Relaxed structures: LaCrGe3

Biaxial strain was applied to LaCrGe3 in the (0001) plane. Positive strain is tensile. The atoms and the rest of the lattice relaxed, so that the only stress is the imposed one.

LaCrGe3 (P63/mmc), spin-polarized, relaxed in r2SCAN+rVV10 (VASP) (doubtful):
{"group": "P6_3/mmc", "cell": {"a": 6.174, "c": 5.832}, "sites": [["Cr", "2a", 0, 0, 0], ["Ge", "6h", 0.1935, 0.387, 0.25], ["La", "2d", "1/3", "2/3", 0.75]]}

LaCrGe3 (P63/mmc), -1% biaxial strain in the (0001) plane, spin-polarized, relaxed in PBEsol (VASP):
{"group": "P6_3/mmc", "cell": {"a": 6.065, "c": 5.681}, "sites": [["Cr", "2a", 0, 0, 0], ["Ge", "6h", 0.1913, 0.3826, 0.25], ["La", "2d", "1/3", "2/3", 0.75]]}

LaCrGe3 (P63/mmc), -1% biaxial strain in the (0001) plane, spin-polarized, relaxed in r2SCAN+rVV10 (VASP) (doubtful):
{"group": "P6_3/mmc", "cell": {"a": 6.113, "c": 5.868}, "sites": [["Cr", "2a", 0, 0, 0], ["Ge", "6h", 0.1935, 0.3869, 0.25], ["La", "2d", "1/3", "2/3", 0.75]]}

LaCrGe3 (P63/mmc), -2% biaxial strain in the (0001) plane, spin-polarized, relaxed in PBEsol (VASP):
{"group": "P6_3/mmc", "cell": {"a": 6.004, "c": 5.713}, "sites": [["Cr", "2a", 0, 0, 0], ["Ge", "6h", 0.1913, 0.3826, 0.25], ["La", "2d", "1/3", "2/3", 0.75]]}

LaCrGe3 (P63/mmc), -2% biaxial strain in the (0001) plane, spin-polarized, relaxed in r2SCAN+rVV10 (VASP) (doubtful):
{"group": "P6_3/mmc", "cell": {"a": 6.051, "c": 5.9}, "sites": [["Cr", "2a", 0, 0, 0], ["Ge", "6h", 0.1933, 0.3865, 0.25], ["La", "2d", "1/3", "2/3", 0.75]]}

LaCrGe3 (P63/mmc), -3% biaxial strain in the (0001) plane, spin-polarized, relaxed in PBEsol (VASP):
{"group": "P6_3/mmc", "cell": {"a": 5.942, "c": 5.746}, "sites": [["Cr", "2a", 0, 0, 0], ["Ge", "6h", 0.1913, 0.3825, 0.25], ["La", "2d", "1/3", "2/3", 0.75]]}

LaCrGe3 (P63/mmc), -3% biaxial strain in the (0001) plane, spin-polarized, relaxed in r2SCAN+rVV10 (VASP) (doubtful):
{"group": "P6_3/mmc", "cell": {"a": 5.99, "c": 5.937}, "sites": [["Cr", "2a", 0, 0, 0], ["Ge", "6h", 0.1931, 0.3862, 0.25], ["La", "2d", "1/3", "2/3", 0.75]]}

LaCrGe3 (P63/mmc), -3% biaxial strain in the (0001) plane, other dimensions held, spin-polarized, relaxed in PBEsol (VASP):
{"group": "P6_3/mmc", "cell": {"a": 5.942, "c": 5.651}, "sites": [["Cr", "2a", 0, 0, 0], ["Ge", "6h", 0.1914, 0.3828, 0.25], ["La", "2d", "1/3", "2/3", 0.75]]}

LaCrGe3 (P63/mmc), -3% biaxial strain in the (0001) plane, other dimensions held, spin-polarized, relaxed in r2SCAN+rVV10 (VASP) (doubtful):
{"group": "P6_3/mmc", "cell": {"a": 5.99, "c": 5.834}, "sites": [["Cr", "2a", 0, 0, 0], ["Ge", "6h", 0.1931, 0.3862, 0.25], ["La", "2d", "1/3", "2/3", 0.75]]}
